Cubic La2CuTiS6 from first principles

This crystal was built from La2NiTiS6 (Fm-3m; itself made from La2CoTiO6 by substitution) by replacing Ni by Cu.

Method
The geometry is from PBEsol (VASP, 500 eV cutoff) under symmetry constraints. Values from the machine-learned potential MACE-MPA-0, r2SCAN (our DFT code) and PBE (our DFT code) follow a separate relaxation.

Computing times, on virtual CPUs of a shared Intel Xeon (Granite Rapids) server
Method | k-points | One run
PBEsol (VASP) | 6×6×6 | not given
PBE (our DFT code) | 6×6×6 | 15 s on 1 CPU
r2SCAN (our DFT code) | 6×6×6 | 39 s on 1 CPU
MACE-MPA-0 | n/a | under 1 s on 1 CPU
One run is the wall time to compute the 10-atom cell from scratch, at fixed geometry with those k-points, plus any analysis of its bands, orbitals and charges, which differs between methods.

A machine-learned potential finds that this structure, once disturbed, distorts and gains at least 197 meV per atom. The density of states is a broadened average over interpolated bands, and can be 20% or more from the value at the Fermi level itself. The formation energy's elemental references include the S8 molecule.

Structure
{"space_group": "Fm-3m (No. 225)", "abc_angstrom": [9.237, 9.237, 9.237], "angles": [90, 90, 90], "sites": [["S", "24e", 0, 0, 0.2524], ["Ti", "4a", 0, 0, 0], ["Cu", "4b", 0, 0, 0.5], ["La", "8c", 0.25, 0.25, 0.25]]}

Properties
Method | Formation energy (eV/atom) | Volume per atom (Å³) | Density of states at E_F (states/eV per atom)
PBEsol | −1.337 | 19.70 | 0.29
MACE-MPA-0 | −1.258 | 20.92 | n/a
r2SCAN | −1.535 | 20.50 | 0.30
PBE | −1.278 | 20.62 | 0.31

It has no band gap in PBEsol, and the states at the Fermi level are mainly S p and Cu d.

Stability
At 0 K, MACE-MPA-0 finds it unstable, with imaginary vibration at the zone centre (down to 155i cm⁻¹).